Relaxed structures: PbF2

Hydrostatic pressure was applied to PbF2. The atoms and the lattice relaxed at each pressure.

PbF2 (Fm-3m), relaxed in LDA (VASP):
{"group": "Fm-3m", "cell": {"a": 5.776}, "sites": [["F", "8c", 0.25, 0.25, 0.25], ["Pb", "4a", 0, 0, 0]]}

PbF2 (Fm-3m), relaxed in PBE (SIESTA):
{"group": "Fm-3m", "cell": {"a": 5.96}, "sites": [["F", "8c", 0.25, 0.25, 0.25], ["Pb", "4a", 0, 0, 0]]}

PbF2 (Fm-3m), at 5 GPa, relaxed in PBEsol (Quantum ESPRESSO):
{"group": "Fm-3m", "cell": {"a": 5.781}, "sites": [["F", "8c", 0.25, 0.25, 0.25], ["Pb", "4a", 0, 0, 0]]}

PbF2 (Fm-3m), at 5 GPa, relaxed in LDA (VASP):
{"group": "Fm-3m", "cell": {"a": 5.685}, "sites": [["F", "8c", 0.25, 0.25, 0.25], ["Pb", "4a", 0, 0, 0]]}

PbF2 (Fm-3m), at 5 GPa, relaxed in r2SCAN (GPAW):
{"group": "Fm-3m", "cell": {"a": 5.806}, "sites": [["F", "8c", 0.25, 0.25, 0.25], ["Pb", "4a", 0, 0, 0]]}

PbF2 (Fm-3m), at 5 GPa, relaxed in PBE (SIESTA):
{"group": "Fm-3m", "cell": {"a": 5.847}, "sites": [["F", "8c", 0.25, 0.25, 0.25], ["Pb", "4a", 0, 0, 0]]}

PbF2 (Fm-3m), at 10 GPa, relaxed in PBEsol (Quantum ESPRESSO):
{"group": "Fm-3m", "cell": {"a": 5.694}, "sites": [["F", "8c", 0.25, 0.25, 0.25], ["Pb", "4a", 0, 0, 0]]}

PbF2 (Fm-3m), at 10 GPa, relaxed in LDA (VASP):
{"group": "Fm-3m", "cell": {"a": 5.613}, "sites": [["F", "8c", 0.25, 0.25, 0.25], ["Pb", "4a", 0, 0, 0]]}

PbF2 (Fm-3m), at 10 GPa, relaxed in r2SCAN (GPAW):
{"group": "Fm-3m", "cell": {"a": 5.719}, "sites": [["F", "8c", 0.25, 0.25, 0.25], ["Pb", "4a", 0, 0, 0]]}

PbF2 (Fm-3m), at 10 GPa, relaxed in PBE (SIESTA):
{"group": "Fm-3m", "cell": {"a": 5.762}, "sites": [["F", "8c", 0.25, 0.25, 0.25], ["Pb", "4a", 0, 0, 0]]}

PbF2 (Fm-3m), at 15 GPa, relaxed in PBEsol (Quantum ESPRESSO):
{"group": "Fm-3m", "cell": {"a": 5.623}, "sites": [["F", "8c", 0.25, 0.25, 0.25], ["Pb", "4a", 0, 0, 0]]}

PbF2 (Fm-3m), at 15 GPa, relaxed in LDA (VASP):
{"group": "Fm-3m", "cell": {"a": 5.552}, "sites": [["F", "8c", 0.25, 0.25, 0.25], ["Pb", "4a", 0, 0, 0]]}

PbF2 (Fm-3m), at 15 GPa, relaxed in r2SCAN (GPAW):
{"group": "Fm-3m", "cell": {"a": 5.647}, "sites": [["F", "8c", 0.25, 0.25, 0.25], ["Pb", "4a", 0, 0, 0]]}

PbF2 (Fm-3m), at 15 GPa, relaxed in PBE (SIESTA):
{"group": "Fm-3m", "cell": {"a": 5.689}, "sites": [["F", "8c", 0.25, 0.25, 0.25], ["Pb", "4a", 0, 0, 0]]}

PbF2 (Fm-3m), at 20 GPa, relaxed in PBEsol (Quantum ESPRESSO):
{"group": "Fm-3m", "cell": {"a": 5.562}, "sites": [["F", "8c", 0.25, 0.25, 0.25], ["Pb", "4a", 0, 0, 0]]}

PbF2 (Fm-3m), at 20 GPa, relaxed in LDA (VASP):
{"group": "Fm-3m", "cell": {"a": 5.499}, "sites": [["F", "8c", 0.25, 0.25, 0.25], ["Pb", "4a", 0, 0, 0]]}

PbF2 (Fm-3m), at 20 GPa, relaxed in r2SCAN (GPAW):
{"group": "Fm-3m", "cell": {"a": 5.585}, "sites": [["F", "8c", 0.25, 0.25, 0.25], ["Pb", "4a", 0, 0, 0]]}

PbF2 (Fm-3m), at 20 GPa, relaxed in PBE (SIESTA):
{"group": "Fm-3m", "cell": {"a": 5.627}, "sites": [["F", "8c", 0.25, 0.25, 0.25], ["Pb", "4a", 0, 0, 0]]}
